Crystal record: Ag6AlPb (Pmm2)

This crystal was built from Ag6InBi (Pmm2; itself made from Ag3Sn by substitution) by replacing In by Al, then replacing Bi by Pb.

PBE: plane-wave DFT (our DFT code), gave the structure
MACE-MPA-0: machine-learned potential, relaxed for itself

Computing times, on virtual CPUs of a shared Intel Xeon (Granite Rapids) server
Method | k-points | One run
PBE (our DFT code) | 9×6×8 | 4.9 min on 1 CPU
r2SCAN+rVV10 (our DFT code) | 9×6×8 | 4.9 min on 1 CPU
MACE-MPA-0 | n/a | under 1 s on 1 CPU
One run is the wall time to compute the 8-atom cell from scratch, at fixed geometry with those k-points, plus any analysis of its bands, orbitals and charges, which differs between methods.

The density of states is a broadened average over interpolated bands, and can be 20% or more from the value at the Fermi level itself.

data_Ag6AlPb
_symmetry_space_group_name_H-M 'Pmm2'
_symmetry_Int_Tables_number 25
_cell_length_a 4.74
_cell_length_b 6.211
_cell_length_c 5.166
_cell_angle_alpha 90
_cell_angle_beta 90
_cell_angle_gamma 90
loop_
_atom_site_label
_atom_site_fract_x
_atom_site_fract_y
_atom_site_fract_z
Ag1 0.5 0 0.3429
Ag2 0 0.5 0.6949
Ag3 0 0.2301 0.1602
Ag4 0.5 0.2302 0.8267
Al1 0 0 0.6651
Pb1 0.5 0.5 0.3231

Formation energy (eV/atom): PBE gives 0.016, MACE-MPA-0 gives 0.018
Volume per atom (Å³): PBE gives 19.01, MACE-MPA-0 gives 18.99
Bulk modulus (GPa): MACE-MPA-0 gives 66
Density of states at E_F (states/eV per atom): PBE gives 0.27

It has no band gap in PBE. Local-orbital LDA in the program SIESTA disagrees on the volume per atom, giving 17.17 Å³.

At 0 K, MACE-MPA-0 finds a vibration that is very soft or unstable.